HfMg2 (Fd-3m)

This crystal was built from CeFe2 (Fd-3m) by replacing Fe by Al, then replacing Al by Mg, then replacing Ce by Hf.

The geometry is from PBEsol (VASP, 500 eV cutoff) under symmetry constraints. Single-point runs followed with r2SCAN+rVV10 (VASP). Values from the machine-learned potential MACE-MPA-0 follow a separate relaxation.

Computing times, on virtual CPUs of a shared server
Method | k-points | One run
PBEsol (VASP) | 8×8×8 | 40 s on 1 CPU
r2SCAN+rVV10 (VASP) | 8×8×8 | 2.5 min on 2 CPUs
MACE-MPA-0 | n/a | under 1 s on 1 CPU
One run is the wall time to compute the 6-atom cell from scratch, at fixed geometry with those k-points, plus any analysis of its bands, orbitals and charges, which differs between methods.

The density of states is a broadened average over interpolated bands, and can be 20% or more from the value at the Fermi level itself.

The crystal is cubic (Fd-3m). Its primitive cell in JSON:
{"lattice_angstrom": [[0.0, 3.9782, 3.9782], [3.9782, 0.0, 3.9782], [3.9782, 3.9782, 0.0]], "species": ["Mg", "Mg", "Mg", "Mg", "Hf", "Hf"], "fractional": [[0.125, 0.125, 0.625], [0.125, 0.625, 0.125], [0.125, 0.125, 0.125], [0.625, 0.125, 0.125], [0.75, 0.75, 0.75], [0.5, 0.5, 0.5]]}

Property | Method and value
Formation energy (eV/atom) | PBEsol gives 0.273, MACE-MPA-0 gives 0.216
Volume per atom (Å³) | PBEsol gives 20.99, MACE-MPA-0 gives 21.48
Bulk modulus (GPa) | MACE-MPA-0 gives 74
Density of states at E_F (states/eV per atom) | PBEsol gives 1.61, r2SCAN+rVV10 gives 1.44
Highest phonon at Γ (cm⁻¹) | PBEsol gives 447, MACE-MPA-0 gives 383

It has no band gap in PBEsol, and the states at the Fermi level are mainly Hf d.

At 0 K, PBEsol finds no imaginary vibration at the zone centre. In PBEsol it is unstable against its elements.